Relaxed structures: TiHfCN

The amount of Zr in TiHfCN was varied, by putting it in place of one Hf atom (next to 4 C and 2 N) in cells of 32 and 16 atoms. In each cell the atoms and the lattice relaxed.

TiHfCN (P4mm), relaxed in PBEsol (VASP):
{"group": "P4mm", "cell": {"a": 3.13, "c": 8.821}, "sites": [["C", "1b", 0.5, 0.5, 0.0045], ["C", "1b", 0.5, 0.5, 0.4925], ["Hf", "1a", 0, 0, 0.0117], ["Hf", "1b", 0.5, 0.5, 0.744], ["N", "1a", 0, 0, 0.2569], ["N", "1a", 0, 0, 0.7458], ["Ti", "1a", 0, 0, 0.4878], ["Ti", "1b", 0.5, 0.5, 0.2569]]}

TiHfCN (P4mm), relaxed in optB88-vdW (CP2K):
{"group": "P4mm", "cell": {"a": 3.149, "c": 8.889}, "sites": [["C", "1b", 0.5, 0.5, 0.0035], ["C", "1b", 0.5, 0.5, 0.4931], ["Hf", "1a", 0, 0, 0.0124], ["Hf", "1b", 0.5, 0.5, 0.7435], ["N", "1a", 0, 0, 0.2559], ["N", "1a", 0, 0, 0.7467], ["Ti", "1a", 0, 0, 0.487], ["Ti", "1b", 0.5, 0.5, 0.2579]]}

Zr substituting for Hf (next to 4 C and 2 N) in TiHfCN (P4mm), 12.5% Zr, relaxed in r2SCAN (VASP):
{"group": "I4mm", "cell": {"a": 6.308, "c": 17.786}, "sites": [["C", "8c", 0.2485, 0.2485, 0.5018], ["C", "8c", 0.2499, 0.2499, 0.7464], ["Hf", "2a", 0, 0, 0.5062], ["Hf", "4b", 0, 0.5, 0.0061], ["Hf", "8c", 0.2499, 0.2499, 0.3718], ["N", "2a", 0, 0, 0.1297], ["N", "2a", 0, 0, 0.3727], ["N", "2a", 0, 0, 0.6285], ["N", "2a", 0, 0, 0.8718], ["N", "4b", 0, 0.5, 0.1284], ["N", "4b", 0, 0.5, 0.373], ["Ti", "2a", 0, 0, 0.2439], ["Ti", "2a", 0, 0, 0.7436], ["Ti", "4b", 0, 0.5, 0.2435], ["Ti", "8c", 0.2499, 0.2499, 0.1289], ["Zr", "2a", 0, 0, 0.0062]]}

Zr substituting for Hf (next to 4 C and 2 N) in TiHfCN (P4mm), 12.5% Zr, relaxed in PBEsol (VASP):
{"group": "I4mm", "cell": {"a": 6.267, "c": 17.652}, "sites": [["C", "8c", 0.2487, 0.2487, 0.5022], ["C", "8c", 0.2499, 0.2499, 0.7462], ["Hf", "2a", 0, 0, 0.5059], ["Hf", "4b", 0, 0.5, 0.0059], ["Hf", "8c", 0.25, 0.25, 0.372], ["N", "2a", 0, 0, 0.1298], ["N", "2a", 0, 0, 0.3725], ["N", "2a", 0, 0, 0.6287], ["N", "2a", 0, 0, 0.8716], ["N", "4b", 0, 0.5, 0.1287], ["N", "4b", 0, 0.5, 0.3727], ["Ti", "2a", 0, 0, 0.2441], ["Ti", "2a", 0, 0, 0.7439], ["Ti", "4b", 0, 0.5, 0.2438], ["Ti", "8c", 0.2499, 0.2499, 0.1285], ["Zr", "2a", 0, 0, 0.0059]]}

Zr substituting for Hf (next to 4 C and 2 N) in TiHfCN (P4mm), 12.5% Zr, relaxed in optB88-vdW (CP2K):
{"group": "I4mm", "cell": {"a": 6.307, "c": 17.794}, "sites": [["C", "8c", 0.2483, 0.2483, 0.5016], ["C", "8c", 0.2499, 0.2499, 0.7465], ["Hf", "2a", 0, 0, 0.5064], ["Hf", "4b", 0, 0.5, 0.0063], ["Hf", "8c", 0.25, 0.25, 0.3717], ["N", "2a", 0, 0, 0.1297], ["N", "2a", 0, 0, 0.373], ["N", "2a", 0, 0, 0.6283], ["N", "2a", 0, 0, 0.8718], ["N", "4b", 0, 0.5, 0.1282], ["N", "4b", 0, 0.5, 0.3732], ["Ti", "2a", 0, 0, 0.2438], ["Ti", "2a", 0, 0, 0.7434], ["Ti", "4b", 0, 0.5, 0.2434], ["Ti", "8c", 0.2495, 0.2495, 0.129], ["Zr", "2a", 0, 0, 0.0062]]}

Zr substituting for Hf (next to 4 C and 2 N) in TiHfCN (P4mm), 25% Zr, relaxed in r2SCAN (VASP):
16
Lattice="-3.158 3.158 0 -3.158 -3.158 0 3.158 0 8.9009" pbc="T T T"
C -1.579 -1.579 0.03
C -1.579 1.579 0.03
Hf -3.158 0 0.112
Zr 0 0 0.113
Ti -1.579 -1.579 2.296
N -3.158 0 2.286
N 0 0 2.311
Ti -1.579 1.579 2.296
Ti -3.158 0 4.335
Ti 0 0 4.335
C -1.579 -1.579 4.387
C -1.579 1.579 4.387
Hf -1.579 -1.579 6.617
N -3.158 0 6.614
N 0 0 6.639
Hf -1.579 1.579 6.617

Zr substituting for Hf (next to 4 C and 2 N) in TiHfCN (P4mm), 25% Zr, relaxed in PBEsol (VASP):
16
Lattice="-3.1368 3.1368 0 -3.1368 -3.1368 0 3.1368 0 8.8354" pbc="T T T"
C -1.568 -1.568 0.037
C -1.568 1.568 0.037
Hf -3.137 0 0.107
Zr 0 0 0.107
Ti -1.568 -1.568 2.272
N -3.137 0 2.274
N 0 0 2.294
Ti -1.568 1.568 2.272
Ti -3.137 0 4.307
Ti 0 0 4.307
C -1.568 -1.568 4.351
C -1.568 1.568 4.351
Hf -1.568 -1.568 6.574
N -3.137 0 6.564
N 0 0 6.586
Hf -1.568 1.568 6.574

Zr substituting for Hf (next to 4 C and 2 N) in TiHfCN (P4mm), 25% Zr, relaxed in optB88-vdW (CP2K):
16
Lattice="-3.1575 3.1575 0 -3.1575 -3.1575 0 3.1575 0 8.9059" pbc="T T T"
C -1.579 -1.579 0.027
C -1.579 1.579 0.027
Hf -3.158 0 0.114
Zr 0 0 0.114
Ti -1.579 -1.579 2.297
N -3.158 0 2.284
N 0 0 2.312
Ti -1.579 1.579 2.297
Ti -3.158 0 4.336
Ti 0 0 4.334
C -1.579 -1.579 4.392
C -1.579 1.579 4.392
Hf -1.579 -1.579 6.622
N -3.158 0 6.618
N 0 0 6.648
Hf -1.579 1.579 6.622
